Computed properties of Sr2SbAsO6 (C2/m)

Sr2SbAsO6 was modelled from SrBiO3 (C2/m) by replacing Bi by Sb, then replacing 50% of the Sb by As in an ordered pattern.

Method
HSE06: hybrid DFT (VASP), gave the structure
r2SCAN: meta-GGA DFT (VASP), relaxed for itself
SevenNet-l3i5: machine-learned potential, relaxed for itself

Computing times, on virtual CPUs of a shared Intel Xeon server
Method | k-points | One run
HSE06 (VASP) | 3×3×3 | 7.2 min on 8 CPUs
r2SCAN (VASP) | 6×6×6 | 4.4 min on 2 CPUs
LAK (VASP) | 6×6×6 | 6.5 min on 2 CPUs
mTASK (VASP) | 6×6×6 | 3.3 min on 2 CPUs
HSE12s (VASP) | 3×3×3 | 9.1 min on 8 CPUs
SevenNet-l3i5 | n/a | 1.2 s on 1 CPU
One run is the wall time to compute the 10-atom cell from scratch, at fixed geometry with those k-points, plus any analysis of its bands, orbitals and charges, which differs between methods. Semilocal runs correct the energies, forces and stresses of HSE06 (VASP) and HSE12s (VASP) for a coarse k-mesh, and a single run's time leaves them out.

A machine-learned potential finds that this structure, once disturbed, distorts and gains at least 19 meV per atom. Spin-orbit coupling is left out of the properties listed below, though the crystal holds Sb. The HSE06 k-mesh is coarse, which can put its gap about 0.05 eV off.

Structure
The crystal is monoclinic (C2/m). Its primitive cell in POSCAR format:
Sr2SbAsO6
1.0
4.9441 -2.8547 -0.031
4.9441 2.8547 -0.031
-3.3098 0 4.7136
O Sr As Sb
6 2 1 1
Direct
0.2578 0.2578 0.1868
0.7422 0.7422 0.8132
0.783 0.2939 0.297
0.217 0.7061 0.703
0.7061 0.217 0.703
0.2939 0.783 0.297
0.2495 0.2495 0.7425
0.7505 0.7505 0.2575
0 0 0
0.5 0.5 0.5

Sr has 5 O at 2.51 to 2.64 Å; Sb has 6 O at 1.99 to 2.00 Å; As has 6 O at 2.11 to 2.12 Å.

Properties
Property | Method and value
Band gap (eV) | HSE06 gives 1.89, r2SCAN gives 1.29
Formation energy (eV/atom) | HSE06 gives −1.998, r2SCAN gives −2.188, SevenNet-l3i5 gives −1.971
Volume per atom (Å³) | HSE06 gives 13.25, r2SCAN gives 13.31, SevenNet-l3i5 gives 13.75
Bulk modulus (GPa) | SevenNet-l3i5 gives 132
Harmonic-mean electron mass (m_e) | HSE06 gives 0.314, r2SCAN gives 0.321

In HSE06 the gap is indirect.

Stability
At 0 K, SevenNet-l3i5 finds it unstable, with imaginary vibration in a supercell of 80 atoms (down to 109i cm⁻¹).